Relaxed structures: HgZnSn2O6

Biaxial strain was applied to HgZnSn2O6 in the (0001) plane. Positive strain is tensile. Indices refer to the conventional cell of the ordered crystal (R3). The atoms and the rest of the lattice relaxed, so that the only stress is the imposed one.

HgZnSn2O6 (R3), -1.2% biaxial strain in the (0001) plane, relaxed in PBE (VASP):
{"group": "R3", "cell": {"a": 5.457, "c": 14.873}, "sites": [["Hg", "3a", 0, 0, 0.619], ["O", "9b", 0.0185, 0.6678, 0.4249], ["O", "9b", 0.0753, 0.3554, 0.9155], ["Sn", "3a", 0, 0, 0.152], ["Sn", "3a", 0, 0, 0.843], ["Zn", "3a", 0, 0, 0.3648]]}

HgZnSn2O6 (R3), +1.2% biaxial strain in the (0001) plane, relaxed in PBE (VASP):
{"group": "R3", "cell": {"a": 5.589, "c": 14.548}, "sites": [["Hg", "3a", 0, 0, 0.3859], ["O", "9b", 0.0178, 0.6669, 0.9081], ["O", "9b", 0.0219, 0.4056, 0.4179], ["Sn", "3a", 0, 0, 0.1566], ["Sn", "3a", 0, 0, 0.8481], ["Zn", "3a", 0, 0, 0.6312]]}

HgZnSn2O6 (R3), +2.4% biaxial strain in the (0001) plane, relaxed in PBE (VASP):
{"group": "R3", "cell": {"a": 5.656, "c": 14.4}, "sites": [["Hg", "3a", 0, 0, 0.6119], ["O", "9b", 0.0006, 0.6843, 0.7587], ["O", "9b", 0.0704, 0.3549, 0.9152], ["Sn", "3a", 0, 0, 0.152], ["Sn", "3a", 0, 0, 0.8435], ["Zn", "3a", 0, 0, 0.3709]]}

HgZnSn2O6 (R3), +2.4% biaxial strain in the (0001) plane, other dimensions held, relaxed in PBE (VASP):
{"group": "R3", "cell": {"a": 5.656, "c": 14.704}, "sites": [["Hg", "3a", 0, 0, 0.6131], ["O", "9b", 0.0014, 0.6842, 0.759], ["O", "9b", 0.0693, 0.3535, 0.9135], ["Sn", "3a", 0, 0, 0.1534], ["Sn", "3a", 0, 0, 0.8424], ["Zn", "3a", 0, 0, 0.3736]]}
